Relaxed structures: YWN3

In YWN3, one N atom in 21 (site 2 of 3) was replaced by C, O or Si. All runs used one cell of 35 atoms, in which the atoms and the lattice relaxed.

C substituting for N (site 2 of 3) in YWN3 (Pm), 1 in 21, spin-polarized, relaxed in r2SCAN:
35
Lattice="6.0694 3.6266 5.1728 -6.1086 -3.626 5.2524 8.1184 -3.6259 -0.0535" pbc="T T T"
N 6.063 -3.577 0.949
N 2.001 -0.008 1.087
N -0.067 -1.816 1.541
N 4.017 -1.829 1.543
N 8.1 -1.816 1.492
W 2.193 -1.822 1.918
W 6.265 -1.827 1.887
N 2.137 -5.42 3.704
C -1.896 -1.812 3.662
N 2.092 -1.826 3.7
N 6.197 -1.823 3.677
N 10.231 -1.817 3.652
Y 10.105 0.013 5.127
Y 2.015 -7.231 5.186
Y 1.998 -3.618 5.223
Y 6.057 -3.602 5.211
Y 1.972 -0.014 5.192
Y 6.059 -0.025 5.153
Y -2.057 -3.651 5.262
N 3.999 -0.044 6.177
N 8.062 0 6.24
N -0.048 -3.64 6.321
N 4.011 -3.615 6.287
N 8.062 -3.617 6.276
N 1.954 -1.812 6.742
N 6.036 -1.796 6.742
N 10.099 -1.806 6.691
N -2.085 -1.815 6.787
W 4.156 1.814 6.976
W 4.196 -5.439 7.122
W 4.192 -1.798 7.113
W 8.248 -1.802 7.094
W 0.128 -1.814 7.157
N 0.085 -1.812 8.942
N 4.096 -1.805 8.901

C substituting for N (site 2 of 3) in YWN3 (Pm), 1 in 21, spin-polarized, relaxed in PBEsol:
35
Lattice="6.0151 3.6158 5.1586 -6.0244 -3.6151 5.2032 8.0263 -3.6154 -0.0303" pbc="T T T"
N 6.014 -3.57 0.951
N 1.998 -0.005 1.085
N -0.022 -1.812 1.542
N 4.003 -1.824 1.542
N 8.035 -1.811 1.508
W 2.144 -1.816 1.91
W 6.168 -1.824 1.886
C -1.917 -1.808 3.635
N 2.092 -5.405 3.698
N 2.062 -1.82 3.697
N 6.116 -1.818 3.682
N 10.102 -1.81 3.671
Y 6.022 -0.022 5.137
Y 10.018 0.014 5.127
Y 2.024 -7.213 5.162
Y -2.006 -3.638 5.221
Y 2.004 -3.609 5.198
Y 6.016 -3.595 5.191
Y 1.978 -0.013 5.167
N 3.989 -0.042 6.14
N 8.004 -0.001 6.221
N -0.015 -3.628 6.278
N 3.997 -3.606 6.256
N 8.003 -3.608 6.253
N -2.014 -1.808 6.741
N 1.982 -1.805 6.708
N 6.01 -1.792 6.717
N 10.027 -1.802 6.691
W 4.105 1.808 6.934
W 4.142 -5.422 7.087
W 0.119 -1.809 7.108
W 4.13 -1.791 7.075
W 8.131 -1.797 7.07
N 0.092 -1.806 8.897
N 4.052 -1.8 8.867

O substituting for N (site 2 of 3) in YWN3 (Pm), 1 in 21, relaxed in r2SCAN:
35
Lattice="5.989 3.6501 5.1827 -5.9741 -3.6501 5.1998 7.9732 -3.6464 -0.0114" pbc="T T T"
N 6.02 -3.687 1.038
N 2.033 -0.012 1.089
N 4.029 -1.837 1.5
N 8.015 -1.84 1.499
N 0.009 -1.832 1.556
W 2.064 -1.829 1.915
W 6.047 -1.837 1.893
N 6.04 -1.852 3.667
O -1.951 -1.825 3.715
N 2.062 -1.826 3.693
N 10.008 -1.82 3.676
Y -5.926 -3.66 5.206
Y 2.037 -3.648 5.212
Y 6.021 -3.626 5.239
Y 2.028 0.01 5.195
Y 6.034 0.002 5.184
Y 10.004 0.002 5.178
Y -1.946 -3.67 5.25
N 4.032 0.041 6.232
N 0.052 -3.656 6.296
N 4.026 -3.64 6.291
N 0.045 0.012 6.283
N 8.02 0.002 6.261
N -1.947 -1.825 6.679
N 2.038 -1.805 6.699
N 6.024 -1.808 6.688
N 10.044 -1.814 6.733
W 4.033 -5.475 7.1
W 0.047 -1.821 7.105
W 4.007 -1.809 7.087
W 7.99 -1.816 7.098
W 4.035 1.825 7.064
N 0.051 -1.825 8.882
N 4.019 -1.794 8.861
N 7.998 -1.82 8.876

O substituting for N (site 2 of 3) in YWN3 (Pm), 1 in 21, relaxed in PBEsol:
35
Lattice="5.9781 3.6284 5.1455 -5.963 -3.6285 5.1623 7.958 -3.6239 -0.0112" pbc="T T T"
N 6.008 -3.663 1.018
N 2.029 -0.011 1.067
N 4.022 -1.826 1.498
N 8.001 -1.829 1.499
N 0.013 -1.821 1.553
W 2.051 -1.819 1.894
W 6.029 -1.827 1.871
N 2.01 -5.437 3.68
O -1.948 -1.814 3.699
N 2.052 -1.815 3.68
N 6.023 -1.842 3.654
N 9.988 -1.809 3.664
Y 6.023 0.001 5.142
Y 9.985 0.004 5.136
Y -5.915 -3.636 5.166
Y -1.942 -3.65 5.212
Y 2.033 -3.626 5.174
Y 6.009 -3.602 5.201
Y 2.024 0.009 5.155
N 0.051 -3.634 6.237
N 4.019 -3.618 6.231
N 0.046 0.011 6.224
N 4.025 0.04 6.174
N 8.005 0.003 6.2
N -1.943 -1.814 6.642
N 6.012 -1.797 6.649
N 2.034 -1.795 6.661
N 10.021 -1.802 6.693
W 4.024 -5.441 7.041
W 0.048 -1.81 7.047
W 4.006 -1.796 7.027
W 7.984 -1.805 7.04
W 4.028 1.815 7.01
N 0.052 -1.814 8.832
N 4.017 -1.782 8.811

Si substituting for N (site 2 of 3) in YWN3 (Pm), 1 in 21, relaxed in r2SCAN:
35
Lattice="5.9834 3.6638 5.0708 -6.1106 -3.6564 5.2483 8.0551 -3.6477 -0.1246" pbc="T T T"
Y 0.022 -0.023 0.026
N 6.033 -3.747 0.821
N 2.08 -0.046 1.036
N 4.103 -1.902 1.369
N 8.076 -1.895 1.409
N 0.087 -1.861 1.771
W 6.13 -1.875 1.83
W 2.208 -1.852 1.87
Si -0.478 -1.827 3.461
N 10.112 -1.842 3.489
N 2.331 -1.85 3.641
N 6.072 -1.796 3.603
N 1.75 -5.456 3.729
Y 9.975 0.029 4.914
Y 5.954 -3.545 5.114
Y 1.789 -0.038 5.06
Y 5.939 0.042 5.064
Y -2 -3.738 5.22
Y 1.851 -3.642 5.183
N 3.87 0.073 5.996
N 8.004 -0.013 6.076
N 3.906 -3.622 6.198
N 7.939 -3.521 6.232
N -0.064 -3.705 6.429
N -2.085 -1.808 6.557
N 1.854 -1.761 6.595
N 5.863 -1.74 6.586
W 3.821 -1.779 6.946
N 9.967 -1.78 6.892
W 3.706 1.826 6.851
W 3.974 -5.489 6.962
W 7.76 -1.766 7.02
W -0.125 -1.8 7.067
N 3.813 -1.821 8.719
N -0.107 -1.799 8.838

Si substituting for N (site 2 of 3) in YWN3 (Pm), 1 in 21, relaxed in PBEsol:
35
Lattice="5.9586 3.6472 5.0283 -6.0907 -3.6396 5.2106 8.024 -3.6288 -0.1279" pbc="T T T"
Y 0.014 -0.015 0.01
N 6.011 -3.717 0.815
N 2.061 -0.045 1.001
N 4.078 -1.89 1.379
N 8.043 -1.884 1.399
W 6.096 -1.876 1.807
N 0.06 -1.848 1.753
W 2.172 -1.839 1.837
Si -0.447 -1.819 3.468
N 10.072 -1.832 3.467
N 2.258 -1.834 3.621
N 6.046 -1.795 3.589
N 1.767 -5.42 3.704
Y 9.934 0.024 4.876
Y 1.783 -0.026 5.037
Y 5.91 0.036 5.009
Y 1.84 -3.622 5.149
Y 5.926 -3.529 5.077
Y -1.999 -3.725 5.181
N 7.961 0.001 6.003
N 3.859 0.067 5.95
N 3.891 -3.606 6.137
N 7.905 -3.513 6.173
N -0.07 -3.69 6.367
N -2.085 -1.807 6.508
N 5.841 -1.734 6.537
N 1.849 -1.754 6.559
N 9.919 -1.768 6.807
W 3.712 1.817 6.793
W 3.951 -5.462 6.893
W 3.824 -1.768 6.887
W 7.759 -1.75 6.946
W -0.124 -1.794 7.001
N 3.82 -1.812 8.67
N -0.113 -1.791 8.782
